Crystal record: HfBiZn (Pmmn)

This crystal was built from Bi2Pd (I4/mmm) by replacing Pd by Zn, then making a 2 + 2 superlattice of Bi and Hf (100) planes.

Method
The geometry is from r2SCAN (our DFT code, 500 eV cutoff) under symmetry constraints. Single-point runs followed with LDA (VASP). Values from PBEsol (our DFT code) and the machine-learned potential PET-OMat-S follow a separate relaxation.

Computing times, on virtual CPUs of a shared Intel Xeon (Granite Rapids) server
Method | k-points | One run
r2SCAN (our DFT code) | 8×4×2 | 3.3 min on 2 CPUs
r2SCAN (VASP) | 8×4×2 | not given
PBEsol (our DFT code) | 8×4×2 | 3.1 min on 1 CPU
LDA (VASP) | 8×4×2 | not given
LAK (VASP) | 8×4×2 | not given
PET-OMat-S | n/a | under 1 s on 1 CPU
One run is the wall time to compute the 12-atom cell from scratch, at fixed geometry with those k-points, plus any analysis of its bands, orbitals and charges, which differs between methods.

The cell's proportions changed by 66% as it relaxed. A machine-learned potential finds that this structure, once disturbed, distorts and gains at least 34 meV per atom. The density of states is a broadened average over interpolated bands, and can be 20% or more from the value at the Fermi level itself.

Structure
{"space_group": "Pmmn (No. 59, origin choice 1)", "abc_angstrom": [3.241, 10.034, 9.081], "angles": [90, 90, 90], "sites": [["Zn", "2a", 0, 0, 0.6062], ["Zn", "2a", 0, 0, 0.2132], ["Hf", "4e", 0, 0.3454, 0.5896], ["Bi", "4e", 0, 0.3164, 0.1809]]}

Properties
Property | Method and value
Formation energy (eV/atom) | r2SCAN gives 0.019, PBEsol gives −0.002, PET-OMat-S gives 0.022
Volume per atom (Å³) | r2SCAN gives 24.61, PBEsol gives 23.03, PET-OMat-S gives 24.64
Density of states within 0.4 eV of E_F (states/eV per atom) | r2SCAN gives 0.46, PBEsol gives 0.50, LDA gives 0.52

It has no band gap in r2SCAN.

Stability
At 0 K, PBEsol finds it unstable against strain.